Relaxed structures: ZrSi

Films of ZrSi with (001) faces were cut to different thicknesses. Each has the bulk's composition, and bare surfaces. The in-plane lattice was held at the bulk's, and all atoms relaxed.

ZrSi (Cmcm), relaxed in PBE (VASP):
{"group": "Cmcm", "cell": {"a": 3.777, "b": 9.963, "c": 3.767}, "sites": [["Si", "4c", 0, 0.0787, 0.25], ["Zr", "4c", 0, 0.3549, 0.25]]}

The (001) surface of ZrSi (Cmcm), 5.7 Å film, relaxed in PBE (VASP):
6
Lattice="3.777 0 0 -1.8885 4.9812 0 0 0 16.767" pbc="T T F"
Si 1.888 4.296 6.408
Zr 1.888 1.394 6.636
Si 0 0.724 8.383
Zr 0 3.5 8.383
Zr 1.888 1.394 10.131
Si 1.888 4.296 10.359

The (001) surface of ZrSi (Cmcm), 9.4 Å film, relaxed in PBE (VASP):
10
Lattice="3.777 0 0 -1.8885 4.9812 0 0 0 20.534" pbc="T T F"
Si 1.888 4.315 6.416
Zr 1.888 1.411 6.641
Zr 0 3.519 8.34
Si 0 0.757 8.385
Zr 1.888 1.401 10.267
Si 1.888 4.161 10.267
Si 0 0.757 12.149
Zr 0 3.519 12.194
Zr 1.888 1.411 13.893
Si 1.888 4.315 14.118

The (001) surface of ZrSi (Cmcm), 13.2 Å film, relaxed in PBE (VASP):
14
Lattice="3.777 0 0 -1.8885 4.9812 0 0 0 24.301" pbc="T T F"
Si 1.888 4.311 6.415
Zr 1.888 1.416 6.635
Zr 0 3.527 8.347
Si 0 0.76 8.383
Zr 1.888 1.42 10.266
Si 1.888 4.18 10.262
Si 0 0.768 12.15
Zr 0 3.533 12.15
Zr 1.888 1.42 14.035
Si 1.888 4.18 14.039
Si 0 0.76 15.918
Zr 0 3.527 15.954
Zr 1.888 1.416 17.666
Si 1.888 4.311 17.885

The (001) surface of ZrSi (Cmcm), 17.0 Å film, relaxed in PBE (VASP):
18
Lattice="3.777 0 0 -1.8885 4.9812 0 0 0 28.068" pbc="T T F"
Si 1.888 4.313 6.419
Zr 1.888 1.419 6.639
Zr 0 3.524 8.348
Si 0 0.761 8.386
Zr 1.888 1.427 10.267
Si 1.888 4.182 10.262
Si 0 0.774 12.151
Zr 0 3.532 12.154
Zr 1.888 1.434 14.034
Si 1.888 4.194 14.034
Si 0 0.774 15.917
Zr 0 3.532 15.914
Zr 1.888 1.427 17.801
Si 1.888 4.182 17.806
Si 0 0.761 19.682
Zr 0 3.524 19.72
Zr 1.888 1.419 21.429
Si 1.888 4.313 21.649
